Crystal record: MgHfNi2 (Fm-3m)

MgHfNi2 was built from MgHfPd2 (Fm-3m) by replacing Pd by Ni.

r2SCAN: meta-GGA DFT (our DFT code), gave the structure
HSE06: hybrid DFT (our DFT code), relaxed for itself
PBEsol: plane-wave DFT (our DFT code), relaxed for itself
RPA@r2SCAN: random-phase approximation (VASP), at the r2SCAN geometry

Computing times, on virtual CPUs of a shared AMD EPYC server
Method | k-points | One run
r2SCAN (our DFT code) | 11×11×11 | 21 s on 1 CPU
r2SCAN (VASP) | 11×11×11 | not given
PBEsol (our DFT code) | 11×11×11 | 15 s on 1 CPU
r2SCAN+rVV10 (our DFT code) | 11×11×11 | 16 s on 1 CPU
HSE06 (our DFT code) | 9×9×9 | 26 s on 6 CPUs
RPA@r2SCAN (VASP) | n/a | not given
One run is the wall time to compute the 4-atom cell from scratch, at fixed geometry with those k-points, plus any analysis of its bands, orbitals and charges, which differs between methods. The RPA's time for a cell covers about twenty starts of its program, on the primitive cell and several k-meshes, which count as one run.

The properties listed below are for a state with no moment on Ni. The RPA's numerical error is about 5 meV per atom in a crystal with a clear gap and 15 in one without, or at times three times that, so it doesn't resolve smaller differences. Its formation energies count from magnetic elements whose own energies can be 0.1 to 0.2 eV per atom off. HSE06 tends to make a metal's bands too wide and its moments too large, so a GGA is often nearer to measurement. The density of states is a broadened average over interpolated bands, and can be 20% or more from the value at the Fermi level itself.

The crystal is cubic (Fm-3m). Its primitive cell in POSCAR format:
MgHfNi2
1.0
0 2.5167 3.5592
-2.1795 -1.2584 3.5592
2.1795 -1.2584 3.5592
Mg Ni Hf
1 2 1
Direct
0 0 0
0.25 0.25 0.25
0.75 0.75 0.75
0.5 0.5 0.5

Property | r2SCAN | HSE06 | PBEsol | RPA@r2SCAN
Formation energy (eV/atom) | −0.324 | −0.317 | −0.343 | −0.331
Volume per atom (Å³) | 14.64 | 14.76 | 14.46 | n/a
Bulk modulus (GPa) | n/a | 132 | 138 | n/a
Density of states at E_F (states/eV per atom) | 0.64 | 0.50 | 0.66 | n/a
Shear modulus (GPa) | n/a | 53 | 58 | n/a
Debye temperature from elasticity (K) | n/a | 331 | 343 | n/a

It has no band gap in r2SCAN. It has none in HSE06 either. The machine-learned potential SevenNet-0 disagrees on the shear modulus, giving 28 GPa.

At 0 K, r2SCAN finds no imaginary vibration at the zone centre.